Relaxed structures: Zn3SSe2

Films of Zn3SSe2 with (11-20) faces were cut to different thicknesses. Each has the bulk's composition, and bare surfaces. Indices refer to the conventional cell of the ordered crystal (P3m1). On the cubic axes of the simpler crystal in which S and Se aren't told apart, (11-20) is of the type {110}. The in-plane lattice was held at the bulk's, and all atoms relaxed.

Zn3SSe2 (P3m1), relaxed in PBE (Quantum ESPRESSO):
{"group": "P3m1", "cell": {"a": 3.982, "c": 9.76}, "sites": [["S", "1a", 0, 0, 0.2509], ["Se", "1b", "1/3", "2/3", 0.5782], ["Se", "1c", "2/3", "1/3", 0.9203], ["Zn", "1a", 0, 0, 0.0097], ["Zn", "1b", "1/3", "2/3", 0.3239], ["Zn", "1c", "2/3", "1/3", 0.667]]}
